Relaxed structures: YBiSSe2

Sheets with different numbers of (0001) layers were taken from layered YBiSSe2, stacked as in the bulk. Indices refer to the conventional cell of the ordered crystal (R3m). Each sheet stands free in vacuum, and its atoms and in-plane lattice relaxed.

A sheet of YBiSSe2 (R3m), 1 layer, relaxed in PBE+D3(BJ) (GPAW):
5
Lattice="4.0759 0 0 -2.038 3.5299 0 0 0 19.649" pbc="T T F"
S 0 2.353 6.527
Y 2.038 1.177 7.692
Se 0 0 9.56
Bi 0 2.353 11.55
Se 2.038 1.177 13.137

A sheet of YBiSSe2 (R3m), 2 layers, relaxed in PBE+D3(BJ) (GPAW):
10
Lattice="4.077 0 0 -2.0385 3.5308 0 0 0 29.0245" pbc="T T F"
S 0 2.354 6.493
Y 2.039 1.177 7.656
Se 0 0 9.524
Bi 0 2.354 11.511
Se 2.039 1.177 13.093
S 0 0 15.951
Y 0 2.354 17.109
Se 2.039 1.177 18.969
Bi 0 0 20.959
Se 0 2.354 22.544

A sheet of YBiSSe2 (R3m), 3 layers, relaxed in PBE+D3(BJ) (GPAW):
15
Lattice="4.0767 0 0 -2.0383 3.5305 0 0 0 38.4001" pbc="T T F"
S 0 2.354 6.487
Y 2.038 1.177 7.651
Se 0 0 9.516
Bi 0 2.354 11.506
Se 2.038 1.177 13.087
S 0 0 15.914
Y 0 2.354 17.081
Se 2.038 1.177 18.929
Bi 0 0 20.926
Se 0 2.354 22.503
S 2.038 1.177 25.328
Y 0 0 26.495
Se 0 2.354 28.347
Bi 2.038 1.177 30.339
Se 0 0 31.921
